Relaxed structures: AuAlSn2

Films of AuAlSn2 with (11-20) faces were cut to different thicknesses. Each has the bulk's composition, and bare surfaces. The in-plane lattice was held at the bulk's, and all atoms relaxed.

The (11-20) surface of AuAlSn2 (P-3m1), 4.5 Å film, relaxed in PBEsol (VASP):
8
Lattice="5.1643 0 0 0 7.8098 0 0 0 15.2518" pbc="T T F"
Sn 4.029 1.437 6.423
Sn 1.136 6.373 6.423
Au 0 3.905 6.651
Al 2.582 3.905 6.901
Al 2.582 0 8.351
Au 0 0 8.601
Sn 1.136 2.468 8.829
Sn 4.029 5.342 8.829

The (11-20) surface of AuAlSn2 (P-3m1), 6.8 Å film, relaxed in PBEsol (VASP):
12
Lattice="5.1643 0 0 0 7.8098 0 0 0 17.5036" pbc="T T F"
Sn 4 1.124 6.369
Sn 1.164 6.686 6.369
Al 2.582 3.905 6.598
Au 0 3.905 6.659
Au 0 0 8.752
Al 2.582 0 8.752
Sn 1.229 2.486 8.752
Sn 3.936 5.324 8.752
Au 0 3.905 10.844
Al 2.582 3.905 10.906
Sn 4 1.124 11.134
Sn 1.164 6.686 11.134

The (11-20) surface of AuAlSn2 (P-3m1), 9.0 Å film, relaxed in PBEsol (VASP):
16
Lattice="5.1643 0 0 0 7.8098 0 0 0 19.7555" pbc="T T F"
Sn 4.278 1.269 6.378
Sn 0.886 6.541 6.378
Au 0 3.905 6.676
Al 2.582 3.905 6.687
Al 2.582 0 8.231
Au 0 0 8.863
Sn 1.315 2.538 8.862
Sn 3.849 5.272 8.862
Sn 3.849 1.367 10.894
Au 0 3.905 10.893
Sn 1.315 6.443 10.894
Al 2.582 3.905 11.525
Au 0 0 13.08
Al 2.582 0 13.068
Sn 0.886 2.636 13.378
Sn 4.278 5.174 13.378
